Relaxed structures: Sc3Ge4

One point defect at a time was put into Sc3Ge4: Ge vacancy (next to 2 Ge and 7 Sc); Ge interstitial. The perfect cell has 42 atoms. Its lattice was held, and the atoms relaxed.

A neutral Ge vacancy (next to 2 Ge and 7 Sc) in Sc3Ge4 (Cmcm), 42-atom cell, relaxed in r2SCAN:
{"group": "Amm2", "cell": {"a": 13.657, "b": 11.511, "c": 10.134}, "sites": [["Ge", "2b", 0.5, 0, 0.5458], ["Ge", "4c", 0.1233, 0, 0.9809], ["Ge", "4c", 0.2703, 0, 0.3051], ["Ge", "4c", 0.3544, 0, 0.7059], ["Ge", "4d", 0, 0.1773, 0.6172], ["Ge", "4e", 0.5, 0.1618, 0.0415], ["Ge", "8f", 0.144, 0.153, 0.4548], ["Ge", "8f", 0.2294, 0.1612, 0.8588], ["Ge", "8f", 0.3617, 0.1783, 0.2069], ["Sc", "2a", 0, 0, 0.3849], ["Sc", "2b", 0.5, 0, 0.2754], ["Sc", "4c", 0.1481, 0, 0.6736], ["Sc", "4c", 0.345, 0, 0.9991], ["Sc", "4d", 0, 0.1734, 0.8847], ["Sc", "4e", 0.5, 0.1605, 0.7738], ["Sc", "8f", 0.1617, 0.1736, 0.1648], ["Sc", "8f", 0.3493, 0.1661, 0.4922]]}

A neutral Ge vacancy (next to 2 Ge and 7 Sc) in Sc3Ge4 (Cmcm), 42-atom cell, relaxed in PBEsol:
{"group": "Amm2", "cell": {"a": 13.556, "b": 11.37, "c": 10.063}, "sites": [["Ge", "2b", 0.5, 0, 0.549], ["Ge", "4c", 0.1211, 0, 0.9807], ["Ge", "4c", 0.2681, 0, 0.307], ["Ge", "4c", 0.3527, 0, 0.7095], ["Ge", "4d", 0, 0.176, 0.6144], ["Ge", "4e", 0.5, 0.1621, 0.0442], ["Ge", "8f", 0.1443, 0.1511, 0.452], ["Ge", "8f", 0.2308, 0.1607, 0.8569], ["Ge", "8f", 0.3608, 0.1801, 0.2096], ["Sc", "2a", 0, 0, 0.3718], ["Sc", "2b", 0.5, 0, 0.2784], ["Sc", "4c", 0.1466, 0, 0.6725], ["Sc", "4c", 0.3446, 0, 0.003], ["Sc", "4d", 0, 0.1751, 0.8812], ["Sc", "4e", 0.5, 0.1597, 0.7779], ["Sc", "8f", 0.1607, 0.1743, 0.1624], ["Sc", "8f", 0.3493, 0.1657, 0.494]]}
